Relaxed structures: LaTaO4

In LaTaO4, one Ta atom in 4 was replaced by Mo or W. All runs used one cell of 24 atoms, in which the atoms and the lattice relaxed.

Mo substituting for Ta in LaTaO4 (P21/c), 1 in 4, spin-polarized, relaxed in r2SCAN (VASP):
24
Lattice="0.0301 -5.5549 0.0124 -7.6646 0.0418 0.0202 1.5387 0.009 -7.6809" pbc="T T T"
O -4.898 -0.85 -7.282
La -3.598 -4.213 -6.92
O -1.22 -2.817 -6.634
O -1.629 -5.439 -6.343
Ta -0.037 -4.253 -6.137
O -6.019 -3.142 -6.017
O 0.706 -0.462 -5.503
Mo -5.315 -1.436 -5.305
O -3.664 -2.7 -5.087
O -4.143 -0.092 -4.887
La -1.701 -1.537 -4.57
O -0.411 -3.696 -4.236
O -5.685 -1.821 -3.422
La -4.426 -3.971 -3.078
O -1.972 -5.517 -2.785
O -2.405 -2.877 -2.527
Ta -0.8 -4.081 -2.295
O -6.775 -5.025 -2.196
O -0.073 -2.302 -1.62
Ta -6.078 -1.231 -1.464
O -4.459 -0.033 -1.296
O -4.859 -2.678 -1.034
La -2.504 -1.255 -0.75
O -1.184 -4.621 -0.39

Mo substituting for Ta in LaTaO4 (P21/c), 1 in 4, spin-polarized, relaxed in PBEsol (VASP):
24
Lattice="0.0287 -5.5116 0.0126 -7.6214 0.0398 0.0085 1.5184 0.0095 -7.6455" pbc="T T T"
O -4.87 -0.853 -7.24
La -3.582 -4.186 -6.893
O -1.244 -2.796 -6.611
O -1.637 -5.414 -6.322
Ta -0.049 -4.224 -6.104
O -5.985 -3.13 -6.006
O 0.697 -0.473 -5.486
Mo -5.282 -1.428 -5.304
O -3.652 -2.684 -5.066
O -4.113 -0.084 -4.865
La -1.707 -1.528 -4.556
O -0.414 -3.655 -4.22
O -5.665 -1.81 -3.414
La -4.402 -3.939 -3.07
O -1.986 -5.473 -2.779
O -2.401 -2.836 -2.534
Ta -0.805 -4.044 -2.279
O -6.73 -4.976 -2.21
O -0.092 -2.273 -1.587
Ta -6.042 -1.222 -1.479
O -4.434 -0.017 -1.284
O -4.814 -2.661 -1.038
La -2.5 -1.244 -0.752
O -1.182 -4.597 -0.395

W substituting for Ta in LaTaO4 (P21/c), 1 in 4, spin-polarized, relaxed in r2SCAN (VASP):
24
Lattice="-0.0047 -5.5538 0.0029 -7.6782 -0.0064 0.0273 1.5483 0.0054 -7.6784" pbc="T T T"
O -4.896 -0.943 -7.255
La -3.652 -4.276 -6.926
O -1.222 -2.809 -6.624
O -1.657 -5.447 -6.351
Ta -0.058 -4.238 -6.142
O -6.058 -3.254 -5.972
O 0.718 -0.526 -5.519
W -5.302 -1.461 -5.353
O -3.695 -2.691 -5.12
O -4.103 -0.101 -4.856
La -1.729 -1.521 -4.566
O -0.457 -3.719 -4.234
O -5.685 -1.844 -3.41
La -4.436 -4.018 -3.078
O -2.021 -5.509 -2.777
O -2.434 -2.866 -2.535
Ta -0.833 -4.078 -2.297
O -6.827 -5.069 -2.186
O -0.091 -2.293 -1.622
Ta -6.085 -1.302 -1.515
O -4.486 -0.081 -1.275
O -4.88 -2.733 -1.031
La -2.507 -1.254 -0.741
O -1.22 -4.625 -0.393

W substituting for Ta in LaTaO4 (P21/c), 1 in 4, spin-polarized, relaxed in PBEsol (VASP) (doubtful):
24
Lattice="0.0016 -5.5219 -0.0009 -7.6341 0.0022 0.024 1.5363 -0.0016 -7.6362" pbc="T T T"
O -4.871 -0.978 -7.202
La -3.601 -4.267 -6.897
O -1.258 -2.807 -6.591
O -1.645 -5.451 -6.317
Ta -0.068 -4.228 -6.093
O -6.017 -3.217 -5.945
O 0.739 -0.506 -5.483
W -5.26 -1.472 -5.341
O -3.682 -2.676 -5.093
O -4.088 -0.07 -4.847
La -1.713 -1.526 -4.529
O -0.449 -3.695 -4.212
O -5.642 -1.795 -3.421
La -4.391 -4.01 -3.055
O -2.036 -5.476 -2.776
O -2.435 -2.836 -2.537
Ta -0.83 -4.053 -2.27
O -6.772 -5.016 -2.166
O -0.105 -2.263 -1.643
Ta -6.043 -1.288 -1.525
O -4.444 -0.058 -1.245
O -4.832 -2.719 -1.035
La -2.498 -1.252 -0.741
O -1.213 -4.596 -0.391
